Trigonal TiV3Si2C6 from first principles

TiV3Si2C6 was derived from TiMo3Si2C6 (P3m1; itself made from SiC by substitution) by replacing Mo by V.

VASP relaxed the cell in r2SCAN, with PBE PAW potentials (C, Si, Ti_sv, V_sv), a 520 eV cutoff, Gaussian smearing of 0.1 eV. That geometry also served for the hybrid HSE06 (VASP). A copy was also relaxed with PBEsol (GPAW) and the machine-learned potential MACE-MPA-0.

Computing times, on virtual CPUs of a shared Intel Xeon server
Method | k-points | One run
r2SCAN (VASP) | 11×11×2 | not given
r2SCAN (GPAW) | 11×11×2 | 2.7 min on 8 CPUs
PBEsol (GPAW) | 11×11×2 | 95 s on 4 CPUs
r2SCAN+rVV10 (VASP) | 11×11×2 | not given
HSE06 (VASP) | 10×10×2 | not given
MACE-MPA-0 | n/a | 1 s on 1 CPU
One run is the wall time to compute the 12-atom cell from scratch, at fixed geometry with those k-points, plus any analysis of its bands, orbitals and charges, which differs between methods. HSE06 (VASP) takes its exact exchange from every second k-point along each axis.

The formation energy's elemental references include diamond-cubic C. HSE06 tends to make a metal's bands too wide and its moments too large, so a GGA is often nearer to measurement. The density of states is a broadened average over interpolated bands, and can be 20% or more from the value at the Fermi level itself. A review of the runs doubts the density of states, as the average over energy may be far from the value at the Fermi level itself, and can even change the other way.

data_TiV3Si2C6
_symmetry_space_group_name_H-M 'P3m1'
_symmetry_Int_Tables_number 156
_cell_length_a 3.161
_cell_length_b 3.161
_cell_length_c 15.723
_cell_angle_alpha 90
_cell_angle_beta 90
_cell_angle_gamma 120
loop_
_atom_site_label
_atom_site_fract_x
_atom_site_fract_y
_atom_site_fract_z
C1 0 0 0.8759
C2 0 0 0.3737
C3 0.3333 0.6667 0.7089
C4 0.6667 0.3333 0.2162
C5 0.6667 0.3333 0.5404
C6 0.3333 0.6667 0.0318
Si1 0.6667 0.3333 0.3374
Si2 0 0 0.9967
Ti1 0.3333 0.6667 0.1667
V1 0.3333 0.6667 0.8302
V2 0.6667 0.3333 0.6659
V3 0 0 0.5023

Method | Formation energy (eV/atom) | Volume per atom (Å³) | Bulk modulus (GPa) | Density of states within 0.4 eV of E_F (states/eV per atom)
r2SCAN | −0.106 | 11.34 | n/a | 0.37
HSE06 | n/a | n/a | n/a | 0.21
PBEsol | 0.080 | 11.25 | n/a | 0.42
MACE-MPA-0 | −0.033 | 11.48 | 164 | n/a

It has no band gap in r2SCAN, and the states at the Fermi level are mainly V d. It has none in HSE06 either.

At 0 K, MACE-MPA-0 finds no imaginary vibration in a supercell of 48 atoms.